WTeO6 (P2/m)

This crystal was built from WMoO6 (Cmmm; itself made from WO3 by substitution) by replacing Mo by Te, then rearranging the Te and W atoms into a pattern of space group P2/m.

Method
The geometry is from r2SCAN (VASP, 520 eV cutoff) under symmetry constraints. Single-point runs followed with the hybrid PBE0@PBE (GPAW).

Computing times, on virtual CPUs of a shared Intel Xeon server
Method | k-points | One run
r2SCAN (VASP) | 4×4×3 | not given
r2SCAN (GPAW) | 4×4×3 | 31 min on 8 CPUs
SCAN (VASP) | 4×4×3 | not given
PBE0@PBE (GPAW) | 2×2×2 | 4.4 min on 8 CPUs
One run is the wall time to compute the 24-atom cell from scratch, at fixed geometry with those k-points, plus any analysis of its bands, orbitals and charges, which differs between methods.

A machine-learned potential finds that this structure, once disturbed, distorts and gains at least 21 meV per atom. Spin-orbit coupling is left out of the properties listed below, though the crystal holds Te and W.

Structure
data_WTeO6
_symmetry_space_group_name_H-M 'P2/m'
_symmetry_Int_Tables_number 10
_cell_length_a 7.276
_cell_length_b 7.574
_cell_length_c 7.314
_cell_angle_alpha 90
_cell_angle_beta 119.52
_cell_angle_gamma 90
loop_
_atom_site_label
_atom_site_fract_x
_atom_site_fract_y
_atom_site_fract_z
O1 0.4201 0 0.2116
O2 0.2023 0 0.4045
O3 0.2094 0 0.7883
O4 0.5 0.2498 0
O5 0 0.2499 0.5
O6 0.5 0.2495 0.5
O7 0.4187 0.5 0.211
O8 0.2107 0.5 0.4183
O9 0.2127 0.5 0.7869
Te1 0.5 0 0.5
Te2 0 0 0.5
W1 0.5 0.5 0
W2 0.5 0 0
Te3 0.5 0.5 0.5
W3 0 0.5 0.5

Stability
At 0 K, the machine-learned potential PET-OMat-S finds it unstable, with imaginary vibration at the zone centre (down to 132i cm⁻¹). In r2SCAN another ordering, of space group Cmmm, lies 8 meV/atom lower.

Properties
Method | Band gap (eV) | Formation energy (eV/atom) | Volume per atom (Å³) | Harmonic-mean electron mass (m_e)
r2SCAN | 1.69 | −1.615 | 14.61 | 0.461
PBE0@PBE | 3.49 | n/a | n/a | n/a

In r2SCAN the gap is direct; the valence edge is mainly O p; the conduction edge is mainly O p and Te s.